LaCu3P2 (C2/m)

The starting structure is a calculated one from the Alexandria database (agm005768721).

Structure relaxed by PBEsol in a DFT program. Also run on that structure: the hybrid HSE06. Relaxed separately: the machine-learned potential MACE-MPA-0 and r2SCAN.

Computing times, on virtual CPUs of a shared AMD EPYC server
Method | k-points | One run
PBEsol | 9×5×9 | 2.4 min on 1 CPU
r2SCAN | 9×5×9 | 60 s on 2 CPUs
HSE06 | 9×5×9 | 86 s on 16 CPUs
HISS | 9×5×9 | 1.8 min on 16 CPUs
MACE-MPA-0 | n/a | under 1 s on 1 CPU
One run is the wall time to compute the 12-atom cell from scratch, at fixed geometry with those k-points, plus any analysis of its bands, orbitals and charges, which differs between methods.

The formation energy's elemental references include orthorhombic P. HSE06 tends to make a metal's bands too wide and its moments too large, so a GGA is often nearer to measurement. The density of states is a broadened average over interpolated bands, and can be 20% or more from the value at the Fermi level itself.

Monoclinic, C2/m (No. 12), with a = 14.645 Å, b = 3.888 Å, c = 7.353 Å, β = 115.8°
P 4i (0.1995, 0, 0.700), 4i (0.5173, 0, 0.210)
Cu 4i (0.0535, 0, 0.396), 4i (0.3115, 0, 0.559), 4i (0.4024, 0, 0.344)
La 4i (0.1401, 0, 0.052)

At 0 K, PBEsol finds no imaginary vibration at the zone centre.

Formation energy (eV/atom): PBEsol gives −0.658, MACE-MPA-0 gives −0.635, r2SCAN gives −0.701
Volume per atom (Å³): PBEsol gives 15.70, MACE-MPA-0 gives 16.40, r2SCAN gives 16.43
Bulk modulus (GPa): PBEsol gives 100, MACE-MPA-0 gives 97, r2SCAN gives 88
Density of states within 0.4 eV of E_F (states/eV per atom): PBEsol gives 0.25, HSE06 gives 0.15, r2SCAN gives 0.17
Shear modulus (GPa): PBEsol gives 45, MACE-MPA-0 gives 43, r2SCAN gives 36
Debye temperature from elasticity (K): PBEsol gives 338, MACE-MPA-0 gives 332, r2SCAN gives 305
Highest phonon at Γ (cm⁻¹): PBEsol gives 340, MACE-MPA-0 gives 310, r2SCAN gives 343

It has no band gap in PBEsol. It has none in HSE06 or HISS either.